Relaxed structures: MgPb2S2Se

Hydrostatic pressure was applied to MgPb2S2Se. The atoms and the lattice relaxed at each pressure.

MgPb2S2Se (I4/mmm), relaxed in PBEsol (VASP):
{"group": "I4/mmm", "cell": {"a": 4.095, "c": 17.239}, "sites": [["Mg", "2b", 0, 0, 0.5], ["Pb", "4e", 0, 0, 0.1663], ["S", "4e", 0, 0, 0.3509], ["Se", "2a", 0, 0, 0]]}

MgPb2S2Se (I4/mmm), relaxed in LDA (Quantum ESPRESSO):
{"group": "I4/mmm", "cell": {"a": 4.054, "c": 17.051}, "sites": [["Mg", "2b", 0, 0, 0.5], ["Pb", "4e", 0, 0, 0.1668], ["S", "4e", 0, 0, 0.3505], ["Se", "2a", 0, 0, 0]]}

MgPb2S2Se (I4/mmm), at 2 GPa, relaxed in PBEsol (VASP):
{"group": "I4/mmm", "cell": {"a": 4.051, "c": 17.05}, "sites": [["Mg", "2b", 0, 0, 0.5], ["Pb", "4e", 0, 0, 0.1674], ["S", "4e", 0, 0, 0.3505], ["Se", "2a", 0, 0, 0]]}

MgPb2S2Se (I4/mmm), at 2 GPa, relaxed in LDA (Quantum ESPRESSO):
{"group": "I4/mmm", "cell": {"a": 4.012, "c": 16.886}, "sites": [["Mg", "2b", 0, 0, 0.5], ["Pb", "4e", 0, 0, 0.1677], ["S", "4e", 0, 0, 0.3503], ["Se", "2a", 0, 0, 0]]}

MgPb2S2Se (I4/mmm), at 2 GPa, relaxed in r2SCAN (VASP):
{"group": "I4/mmm", "cell": {"a": 4.089, "c": 17.244}, "sites": [["Mg", "2b", 0, 0, 0.5], ["Pb", "4e", 0, 0, 0.1659], ["S", "4e", 0, 0, 0.3529], ["Se", "2a", 0, 0, 0]]}

MgPb2S2Se (I4/mmm), at 4 GPa, relaxed in PBEsol (VASP):
{"group": "I4/mmm", "cell": {"a": 4.012, "c": 16.896}, "sites": [["Mg", "2b", 0, 0, 0.5], ["Pb", "4e", 0, 0, 0.1683], ["S", "4e", 0, 0, 0.3504], ["Se", "2a", 0, 0, 0]]}

MgPb2S2Se (I4/mmm), at 4 GPa, relaxed in LDA (Quantum ESPRESSO):
{"group": "I4/mmm", "cell": {"a": 3.976, "c": 16.742}, "sites": [["Mg", "2b", 0, 0, 0.5], ["Pb", "4e", 0, 0, 0.1685], ["S", "4e", 0, 0, 0.3503], ["Se", "2a", 0, 0, 0]]}

MgPb2S2Se (I4/mmm), at 4 GPa, relaxed in r2SCAN (VASP):
{"group": "I4/mmm", "cell": {"a": 4.05, "c": 17.069}, "sites": [["Mg", "2b", 0, 0, 0.5], ["Pb", "4e", 0, 0, 0.167], ["S", "4e", 0, 0, 0.3524], ["Se", "2a", 0, 0, 0]]}

MgPb2S2Se (I4/mmm), at 8 GPa, relaxed in PBEsol (VASP):
{"group": "I4/mmm", "cell": {"a": 3.946, "c": 16.643}, "sites": [["Mg", "2b", 0, 0, 0.5], ["Pb", "4e", 0, 0, 0.1696], ["S", "4e", 0, 0, 0.3505], ["Se", "2a", 0, 0, 0]]}

MgPb2S2Se (I4/mmm), at 8 GPa, relaxed in LDA (Quantum ESPRESSO):
{"group": "I4/mmm", "cell": {"a": 3.914, "c": 16.506}, "sites": [["Mg", "2b", 0, 0, 0.5], ["Pb", "4e", 0, 0, 0.1697], ["S", "4e", 0, 0, 0.3505], ["Se", "2a", 0, 0, 0]]}

MgPb2S2Se (I4/mmm), at 8 GPa, relaxed in r2SCAN (VASP):
{"group": "I4/mmm", "cell": {"a": 3.981, "c": 16.8}, "sites": [["Mg", "2b", 0, 0, 0.5], ["Pb", "4e", 0, 0, 0.1686], ["S", "4e", 0, 0, 0.3522], ["Se", "2a", 0, 0, 0]]}
